Relaxed structures: HfWTi2O8

The amount of N in HfWTi2O8 was varied, by putting it in place of one O atom (next to 1 Ti and 2 W) in cells of 48, 24 and 12 atoms. In each cell the atoms and the lattice relaxed.

HfWTi2O8 (P-4m2), relaxed in WC (Quantum ESPRESSO):
{"group": "P-4m2", "cell": {"a": 3.91, "c": 9.268}, "sites": [["Hf", "1a", 0, 0, 0], ["O", "2e", 0, 0, 0.2323], ["O", "2f", 0.5, 0.5, 0.2804], ["O", "2g", 0, 0.5, 0.0543], ["O", "2g", 0, 0.5, 0.4926], ["Ti", "2g", 0, 0.5, 0.2645], ["W", "1c", 0.5, 0.5, 0.5]]}

HfWTi2O8 (P-4m2), relaxed in HISS (our DFT code):
{"group": "P-4m2", "cell": {"a": 3.872, "c": 9.345}, "sites": [["Hf", "1a", 0, 0, 0], ["O", "2e", 0, 0, 0.2313], ["O", "2f", 0.5, 0.5, 0.2828], ["O", "2g", 0, 0.5, 0.0584], ["O", "2g", 0, 0.5, 0.4915], ["Ti", "2g", 0, 0.5, 0.2653], ["W", "1c", 0.5, 0.5, 0.5]]}

N substituting for O (next to 1 Ti and 2 W) in HfWTi2O8 (P-4m2), 3.12% N, relaxed in r2SCAN (our DFT code):
48
Lattice="7.9094 0 0 0 -7.6803 0 -3.9547 3.8402 -9.6144" pbc="T T T"
Hf 3.955 -3.839 -9.532
Hf 3.955 -0.001 -9.532
O 0 -1.92 -9.149
O 0 1.92 -9.146
O 3.955 -1.92 -9.011
O 3.955 1.92 -8.995
O 0 -3.841 -7.528
O 0 0.001 -7.528
O 3.955 -3.853 -7.33
O 3.955 0.013 -7.33
Ti 0 1.92 -7.193
Ti 0 -1.92 -7.131
O -1.937 -1.92 -6.851
O 1.937 -1.92 -6.851
Ti 3.955 -1.92 -6.918
Ti 3.955 1.92 -6.925
O -1.914 1.92 -6.832
O 1.914 1.92 -6.832
O 0 -1.92 -5.232
O 0 1.92 -5.194
W 2.096 -1.92 -4.933
W 5.813 -1.92 -4.933
W 2.031 1.92 -4.914
W 5.878 1.92 -4.914
N 3.955 -1.92 -4.83
O 3.955 1.92 -4.842
O 1.981 -3.846 -4.574
O 5.929 -3.846 -4.574
O 1.981 0.006 -4.574
O 5.929 0.006 -4.574
O 1.891 -5.76 -2.893
O 6.018 -5.76 -2.893
O 1.885 -1.92 -2.879
O 6.024 -1.92 -2.879
Ti 1.93 -3.827 -2.434
Ti 5.979 -3.827 -2.434
Ti 1.93 -0.013 -2.434
Ti 5.979 -0.013 -2.434
O 3.955 -3.843 -2.164
O 3.955 0.003 -2.164
O 0 -3.843 -2.088
O 0 0.003 -2.088
O 1.961 -3.832 -0.528
O 5.948 -3.832 -0.528
O 1.961 -0.009 -0.528
O 5.948 -0.009 -0.528
Hf 3.955 -3.85 -0.072
Hf 3.955 0.01 -0.072

N substituting for O (next to 1 Ti and 2 W) in HfWTi2O8 (P-4m2), 3.12% N, relaxed in PBEsol (our DFT code):
48
Lattice="7.8835 0 0 0 -7.6799 0 -3.9417 3.84 -9.5551" pbc="T T T"
Hf 3.942 -3.839 -9.466
Hf 3.942 -0.001 -9.466
O 0 -1.92 -9.095
O 0 1.92 -9.094
O 3.942 -1.92 -8.953
O 3.942 1.92 -8.934
O 0 -3.84 -7.477
O 0 0 -7.477
O 3.942 -3.851 -7.278
O 3.942 0.011 -7.278
Ti 0 -1.92 -7.088
Ti 0 1.92 -7.147
Ti 3.942 -1.92 -6.869
Ti 3.942 1.92 -6.874
O -1.931 -1.92 -6.818
O 1.931 -1.92 -6.818
O -1.91 1.92 -6.804
O 1.91 1.92 -6.804
O 0 -1.92 -5.177
O 0 1.92 -5.147
W 2.079 -1.92 -4.894
W 5.805 -1.92 -4.894
W 2.021 1.92 -4.878
W 5.863 1.92 -4.878
N 3.942 -1.92 -4.791
O 3.942 1.92 -4.802
O 1.976 -3.845 -4.571
O 5.908 -3.845 -4.571
O 1.976 0.005 -4.571
O 5.908 0.005 -4.571
O 1.874 -5.76 -2.865
O 6.009 -5.76 -2.865
O 1.865 -1.92 -2.853
O 6.018 -1.92 -2.853
Ti 1.927 -3.828 -2.421
Ti 5.956 -3.828 -2.421
Ti 1.927 -0.012 -2.421
Ti 5.956 -0.012 -2.421
O 3.942 -3.843 -2.161
O 3.942 0.003 -2.161
O 0 -3.844 -2.084
O 0 0.004 -2.084
O 1.955 -3.831 -0.524
O 5.929 -3.831 -0.524
O 1.955 -0.009 -0.524
O 5.929 -0.009 -0.524
Hf 3.942 -3.85 -0.065
Hf 3.942 0.01 -0.065

N substituting for O (next to 1 Ti and 2 W) in HfWTi2O8 (P-4m2), 3.12% N, relaxed in HSE06 (our DFT code):
48
Lattice="7.8928 0 0 0 -7.6481 0 -3.9464 3.824 -9.6279" pbc="T T T"
Hf 3.946 -3.823 -9.544
Hf 3.946 -0.001 -9.544
O 0 -1.912 -9.139
O 0 1.912 -9.137
O 3.946 -1.912 -9.011
O 3.946 1.912 -8.996
O 0 -3.829 -7.535
O 0 0.005 -7.535
O 3.946 -3.837 -7.339
O 3.946 0.013 -7.339
Ti 0 1.912 -7.186
Ti 0 -1.912 -7.13
O -1.93 -1.912 -6.856
O 1.93 -1.912 -6.856
Ti 3.946 -1.912 -6.919
Ti 3.946 1.912 -6.926
O -1.911 1.912 -6.835
O 1.911 1.912 -6.835
O 0 -1.912 -5.261
O 0 1.912 -5.231
W 2.101 -1.912 -4.953
W 5.791 -1.912 -4.953
W 2.044 1.912 -4.933
O 3.946 1.912 -4.853
W 5.849 1.912 -4.933
N 3.946 -1.912 -4.843
O 1.985 -3.833 -4.553
O 5.908 -3.833 -4.553
O 1.985 0.009 -4.553
O 5.908 0.009 -4.553
O 1.89 -5.736 -2.91
O 6.003 -5.736 -2.91
O 1.891 -1.912 -2.893
O 6.001 -1.912 -2.893
Ti 1.922 -3.811 -2.446
Ti 5.971 -3.811 -2.446
Ti 1.922 -0.013 -2.446
Ti 5.971 -0.013 -2.446
O 3.946 -3.829 -2.158
O 3.946 0.005 -2.158
O 0 -3.824 -2.091
O 0 0 -2.091
O 1.956 -3.818 -0.548
O 5.937 -3.818 -0.548
O 1.956 -0.006 -0.548
O 5.937 -0.006 -0.548
Hf 3.946 -3.833 -0.078
Hf 3.946 0.009 -0.078

N substituting for O (next to 1 Ti and 2 W) in HfWTi2O8 (P-4m2), 3.12% N, relaxed in HISS (our DFT code):
48
Lattice="7.8574 0 0 0 -7.6339 0 -3.9287 3.817 -9.5928" pbc="T T T"
Hf 3.929 -3.816 -9.503
Hf 3.929 -0.001 -9.503
O 0 -1.908 -9.103
O 0 1.908 -9.102
O 3.929 -1.908 -8.979
O 3.929 1.908 -8.966
O 0 -3.823 -7.507
O 0 0.006 -7.507
O 3.929 -3.83 -7.312
O 3.929 0.013 -7.312
Ti 0 1.908 -7.162
Ti 0 -1.908 -7.106
Ti 3.929 -1.908 -6.895
Ti 3.929 1.908 -6.9
O -1.918 -1.908 -6.829
O 1.918 -1.908 -6.829
O -1.897 1.908 -6.806
O 1.897 1.908 -6.806
O 0 -1.908 -5.246
O 0 1.908 -5.211
W 2.095 -1.908 -4.936
W 5.762 -1.908 -4.936
W 2.036 1.908 -4.914
W 5.821 1.908 -4.914
N 3.929 -1.908 -4.825
O 3.929 1.908 -4.832
O 1.975 -3.827 -4.521
O 5.883 -3.827 -4.521
O 1.975 0.01 -4.521
O 5.883 0.01 -4.521
O 1.884 -5.725 -2.898
O 5.973 -5.725 -2.898
O 1.886 -1.908 -2.882
O 5.971 -1.908 -2.882
Ti 1.912 -3.804 -2.445
Ti 5.946 -3.804 -2.445
Ti 1.912 -0.013 -2.445
Ti 5.946 -0.013 -2.445
O 3.929 -3.823 -2.156
O 3.929 0.006 -2.156
O 0 -3.819 -2.091
O 0 0.002 -2.091
O 1.947 -3.811 -0.553
O 5.91 -3.811 -0.553
O 1.947 -0.006 -0.553
O 5.91 -0.006 -0.553
Hf 3.929 -3.826 -0.076
Hf 3.929 0.009 -0.076

N substituting for O (next to 1 Ti and 2 W) in HfWTi2O8 (P-4m2), 6.25% N, relaxed in r2SCAN (our DFT code) (doubtful: the cells may differ in a second way, such as a distortion that only some of them made, so their differences needn't come from the stated change):
24
Lattice="-3.9814 3.8274 -0.0086 -3.9814 -3.8274 -0.0086 0.0216 -3.8274 9.6089" pbc="T T T"
Hf -4.001 -3.806 0.014
Hf -4.001 -0.012 0.014
O -3.994 -1.909 0.547
O -4.019 1.918 0.541
O -4.002 -3.82 2.185
O -4.002 0.002 2.185
Ti -3.997 1.918 2.539
Ti -4.003 -1.909 2.668
O -6.031 -1.909 2.751
O -1.978 -1.909 2.779
O -4.001 1.918 4.431
W -5.872 -1.909 4.669
N -4.003 -1.909 4.75
W -2.144 -1.909 4.686
O -5.986 -3.822 5.053
O -2.005 -3.823 5.062
O -6.026 -1.909 6.735
O -1.919 -1.909 6.733
Ti -5.84 -3.818 7.174
Ti -1.858 -3.827 7.183
O -4.009 -3.782 7.487
O -4.009 -0.036 7.487
O -5.973 -3.835 9.075
O -1.992 -3.811 9.083

N substituting for O (next to 1 Ti and 2 W) in HfWTi2O8 (P-4m2), 12.5% N, relaxed in r2SCAN (our DFT code):
12
Lattice="3.8663 0 0 0 3.8762 0 0 0 9.8425" pbc="T T T"
Hf 0 0 0.025
O 0 1.938 0.545
O 0 0 2.154
Ti 0 1.938 2.571
O 1.933 1.938 2.913
N 0 1.938 4.563
W 1.933 1.938 4.908
O 1.933 0 5.28
O 1.933 1.938 6.876
Ti 1.933 0 7.342
O 0 0 7.68
O 1.933 0 9.278

N substituting for O (next to 1 Ti and 2 W) in HfWTi2O8 (P-4m2), 12.5% N, relaxed in PBEsol (our DFT code):
12
Lattice="3.8673 0 0 0 3.8719 0 0 0 9.7633" pbc="T T T"
Hf 0 0 0.025
O 0 1.936 0.541
O 0 0 2.147
Ti 0 1.936 2.558
O 1.934 1.936 2.878
N 0 1.936 4.544
W 1.934 1.936 4.867
O 1.934 0 5.211
O 1.934 1.936 6.836
Ti 1.934 0 7.279
O 0 0 7.607
O 1.934 0 9.206

N substituting for O (next to 1 Ti and 2 W) in HfWTi2O8 (P-4m2), 12.5% N, relaxed in WC (Quantum ESPRESSO):
12
Lattice="3.8753 0 0 0 3.884 0 0 0 9.7566" pbc="T T T"
Hf 0 0 0.025
O 0 1.942 0.531
O 0 0 2.142
Ti 0 1.942 2.548
O 1.938 1.942 2.863
N 0 1.942 4.538
W 1.938 1.942 4.864
O 1.938 0 5.213
O 1.938 1.942 6.843
Ti 1.938 0 7.279
O 0 0 7.606
O 1.938 0 9.209

N substituting for O (next to 1 Ti and 2 W) in HfWTi2O8 (P-4m2), 12.5% N, relaxed in HSE06 (our DFT code):
12
Lattice="3.8577 0 0 0 3.858 0 0 0 9.8595" pbc="T T T"
Hf 0 0 0.023
O 0 1.929 0.563
O 0 0 2.161
Ti 0 1.929 2.588
O 1.929 1.929 2.922
N 0 1.929 4.541
W 1.929 1.929 4.903
O 1.929 0 5.331
O 1.929 1.929 6.87
Ti 1.929 0 7.349
O 0 0 7.697
O 1.929 0 9.281

N substituting for O (next to 1 Ti and 2 W) in HfWTi2O8 (P-4m2), 12.5% N, relaxed in HISS (our DFT code):
12
Lattice="3.841 0 0 0 3.849 0 0 0 9.8388" pbc="T T T"
Hf 0 0 0.024
O 0 1.924 0.562
O 0 0 2.154
Ti 0 1.924 2.582
O 1.921 1.924 2.919
N 0 1.924 4.516
W 1.921 1.924 4.886
O 1.921 0 5.36
O 1.921 1.924 6.858
Ti 1.921 0 7.323
O 0 0 7.676
O 1.921 0 9.254
